Relaxed structures: B2NP

In B2NP, every B atom was replaced by Al or Ga. Each began in the structure of B2NP, and the atoms and the lattice relaxed within its symmetry.

B2NP (P-4m2), relaxed in PBEsol+D4 (our DFT code):
{"group": "P-4m2", "cell": {"a": 2.879, "c": 8.126}, "sites": [["B", "1a", 0, 0, 0], ["B", "1d", 0, 0, 0.5], ["B", "2f", 0.5, 0.5, 0.2061], ["N", "2g", 0, 0.5, 0.1018], ["P", "2g", 0, 0.5, 0.6445]]}

B2NP (P-4m2), relaxed in vdW-DF3-opt2 (Quantum ESPRESSO):
{"group": "P-4m2", "cell": {"a": 2.905, "c": 8.189}, "sites": [["B", "1a", 0, 0, 0], ["B", "1d", 0, 0, 0.5], ["B", "2f", 0.5, 0.5, 0.2075], ["N", "2g", 0, 0.5, 0.1022], ["P", "2g", 0, 0.5, 0.6443]]}

B2NP (P-4m2), relaxed in r2SCAN+D3(BJ) (our DFT code):
{"group": "P-4m2", "cell": {"a": 2.894, "c": 8.144}, "sites": [["B", "1a", 0, 0, 0], ["B", "1d", 0, 0, 0.5], ["B", "2f", 0.5, 0.5, 0.2078], ["N", "2g", 0, 0.5, 0.1021], ["P", "2g", 0, 0.5, 0.6441]]}

B2NP (P-4m2), relaxed in LDA (SIESTA):
{"group": "P-4m2", "cell": {"a": 2.88, "c": 8.145}, "sites": [["B", "1a", 0, 0, 0], ["B", "1d", 0, 0, 0.5], ["B", "2f", 0.5, 0.5, 0.205], ["N", "2g", 0, 0.5, 0.1016], ["P", "2g", 0, 0.5, 0.6452]]}

Al2NP (P-4m2), relaxed in PBEsol (VASP):
{"group": "P-4m2", "cell": {"a": 3.542, "c": 9.344}, "sites": [["Al", "1a", 0, 0, 0], ["Al", "1d", 0, 0, 0.5], ["Al", "2f", 0.5, 0.5, 0.1851], ["N", "2g", 0, 0.5, 0.0871], ["P", "2g", 0, 0.5, 0.657]]}

Al2NP (P-4m2), relaxed in PBEsol+D4 (our DFT code):
{"group": "P-4m2", "cell": {"a": 3.531, "c": 9.259}, "sites": [["Al", "1a", 0, 0, 0], ["Al", "1d", 0, 0, 0.5], ["Al", "2f", 0.5, 0.5, 0.1841], ["N", "2g", 0, 0.5, 0.0865], ["P", "2g", 0, 0.5, 0.6575]]}

Al2NP (P-4m2), relaxed in vdW-DF3-opt2 (Quantum ESPRESSO):
{"group": "P-4m2", "cell": {"a": 3.543, "c": 9.465}, "sites": [["Al", "1a", 0, 0, 0], ["Al", "1d", 0, 0, 0.5], ["Al", "2f", 0.5, 0.5, 0.1884], ["N", "2g", 0, 0.5, 0.0893], ["P", "2g", 0, 0.5, 0.6555]]}

Al2NP (P-4m2), relaxed in r2SCAN+D3(BJ) (our DFT code):
{"group": "P-4m2", "cell": {"a": 3.519, "c": 9.386}, "sites": [["Al", "1a", 0, 0, 0], ["Al", "1d", 0, 0, 0.5], ["Al", "2f", 0.5, 0.5, 0.1874], ["N", "2g", 0, 0.5, 0.0888], ["P", "2g", 0, 0.5, 0.656]]}

Al2NP (P-4m2), relaxed in HSE06 (our DFT code):
{"group": "P-4m2", "cell": {"a": 3.532, "c": 9.385}, "sites": [["Al", "1a", 0, 0, 0], ["Al", "1d", 0, 0, 0.5], ["Al", "2f", 0.5, 0.5, 0.1863], ["N", "2g", 0, 0.5, 0.088], ["P", "2g", 0, 0.5, 0.6565]]}

Al2NP (P-4m2), relaxed in LDA (SIESTA):
{"group": "P-4m2", "cell": {"a": 3.518, "c": 9.34}, "sites": [["Al", "1a", 0, 0, 0], ["Al", "1d", 0, 0, 0.5], ["Al", "2f", 0.5, 0.5, 0.1865], ["N", "2g", 0, 0.5, 0.0878], ["P", "2g", 0, 0.5, 0.6566]]}

Ga2NP (P-4m2), relaxed in PBEsol+D4 (our DFT code):
{"group": "P-4m2", "cell": {"a": 3.526, "c": 9.64}, "sites": [["Ga", "1a", 0, 0, 0], ["Ga", "1d", 0, 0, 0.5], ["Ga", "2f", 0.5, 0.5, 0.2017], ["N", "2g", 0, 0.5, 0.0977], ["P", "2g", 0, 0.5, 0.6485]]}

Ga2NP (P-4m2), relaxed in HSE06 (our DFT code):
{"group": "P-4m2", "cell": {"a": 3.552, "c": 9.753}, "sites": [["Ga", "1a", 0, 0, 0], ["Ga", "1d", 0, 0, 0.5], ["Ga", "2f", 0.5, 0.5, 0.2018], ["N", "2g", 0, 0.5, 0.0978], ["P", "2g", 0, 0.5, 0.6485]]}
